Crystal record: TiCoCuIn (F-43m)

TiCoCuIn was derived from HfNiCuIn (F-43m) by replacing Hf by Ti, then replacing Ni by Co.

Our DFT code relaxed the cell in r2SCAN, with our DFT code's soft PAW datasets, plane waves to 500 eV, Gaussian smearing of 0.1 eV. A copy was also relaxed with the hybrid HSE06 (our DFT code) and PBEsol (our DFT code).

Computing times, on virtual CPUs of a shared AMD EPYC server
Method | k-points | One run
r2SCAN (our DFT code) | 10×10×10 | 33 s on 1 CPU
PBEsol (our DFT code) | 10×10×10 | 24 s on 1 CPU
LAK (VASP) | 10×10×10 | not given
OFR2 (VASP) | 10×10×10 | not given
HSE06 (our DFT code) | 8×8×8 | 58 s on 2 CPUs
RPA@r2SCAN (VASP) | n/a | not given
One run is the wall time to compute the 4-atom cell from scratch, at fixed geometry with those k-points, plus any analysis of its bands, orbitals and charges, which differs between methods. The RPA's time for a cell covers about twenty starts of its program, on the primitive cell and several k-meshes, which count as one run.

The properties listed below are for a state with no moment on Co. HSE06 tends to make a metal's bands too wide and its moments too large, so a GGA is often nearer to measurement. The density of states is a broadened average over interpolated bands, and can be 20% or more from the value at the Fermi level itself.

The crystal is cubic (F-43m). Its primitive cell in JSON:
{"lattice_angstrom": [[-2.1584, -2.1584, 3.0524], [0.0, -4.3168, 0.0], [2.1584, -2.1584, 3.0524]], "species": ["Co", "Cu", "In", "Ti"], "fractional": [[0.75, 0.75, 0.75], [0.25, 0.25, 0.25], [0.5, 0.5, 0.5], [0.0, 0.0, 0.0]]}

Property | Method and value
Formation energy (eV/atom) | r2SCAN gives −0.118, HSE06 gives 0.012, PBEsol gives −0.177
Volume per atom (Å³) | r2SCAN gives 14.22, HSE06 gives 14.20, PBEsol gives 14.00
Bulk modulus (GPa) | HSE06 gives 156, PBEsol gives 159
Density of states at E_F (states/eV per atom) | r2SCAN gives 0.93, HSE06 gives 0.74, PBEsol gives 0.96
Shear modulus (GPa) | PBEsol gives 43
Debye temperature from elasticity (K) | PBEsol gives 314

It has no band gap in r2SCAN, and the states at the Fermi level are mainly Ti d and Co d. It has none in HSE06 either.

At 0 K, r2SCAN finds no imaginary vibration at the zone centre. The RPA's numerical error is about 5 meV per atom in a crystal with a clear gap and 15 in one without, or at times three times that, so it doesn't resolve smaller differences. Its formation energies count from magnetic elements whose own energies can be 0.1 to 0.2 eV per atom off. In RPA@r2SCAN (VASP), at the r2SCAN geometry, this crystal's formation energy from the elements is −0.166 eV/atom.